Al4InGaN2 (P-6m2)

Al4InGaN2 was built from Sc4InGaN2 (P-6m2) by replacing Sc by Y, then replacing Y by Al.

Method
We optimised the atoms and lattice with plane-wave r2SCAN in our DFT code, keeping the symmetry. For comparison we relaxed it with the hybrid HSE06 (our DFT code), PBEsol (our DFT code) and the machine-learned potential PET-OMat-S.

Computing times, on virtual CPUs of a shared AMD EPYC server
Method | k-points | One run
r2SCAN (our DFT code) | 13×13×3 | 32 s on 1 CPU
PBEsol (our DFT code) | 13×13×3 | 24 s on 1 CPU
r2SCAN+SOC (our DFT code) | 13×13×3 | 1.7 min on 1 CPU
MS0 (VASP) | 13×13×3 | not given
HSE06 (our DFT code) | 11×11×3 | 49 s on 4 CPUs
PET-OMat-S | n/a | under 1 s on 1 CPU
One run is the wall time to compute the 8-atom cell from scratch, at fixed geometry with those k-points, plus any analysis of its bands, orbitals and charges, which differs between methods.

A machine-learned potential finds that this structure, once disturbed, distorts and gains at least 30 meV per atom. r2SCAN: This metal's shear constants change too much with the k-mesh or smearing to give. HSE06 tends to make a metal's bands too wide and its moments too large, so a GGA is often nearer to measurement. The density of states is a broadened average over interpolated bands, and can be 20% or more from the value at the Fermi level itself.

Structure
The crystal is hexagonal (P-6m2). Its primitive cell in extended XYZ format, in Å:
8
Lattice="2.9365 0 0 -1.4682 2.543 0 0 0 14.4276" pbc="T T T"
N 1.468 0.848 4.086
N 1.468 0.848 10.341
Al 0 0 5.159
Al 0 0 9.269
Al 0 1.695 2.782
Al 0 1.695 11.646
Ga 0 1.695 7.214
In 0 0 0

Stability
At 0 K, PBEsol finds no imaginary vibration at the zone centre, though PET-OMat-S finds a vibration that is very soft or unstable.

Properties
Property | r2SCAN | HSE06 | PBEsol | PET-OMat-S
Formation energy (eV/atom) | −0.383 | −0.340 | −0.396 | −0.333
Volume per atom (Å³) | 13.47 | 13.62 | 13.49 | 14.02
Bulk modulus (GPa) | 94 | n/a | 92 | n/a
Density of states at E_F (states/eV per atom) | 0.17 | 0.19 | 0.19 | n/a
Highest phonon at Γ (cm⁻¹) | n/a | 500 | 487 | 468

It has no band gap in r2SCAN. It has none in HSE06 either.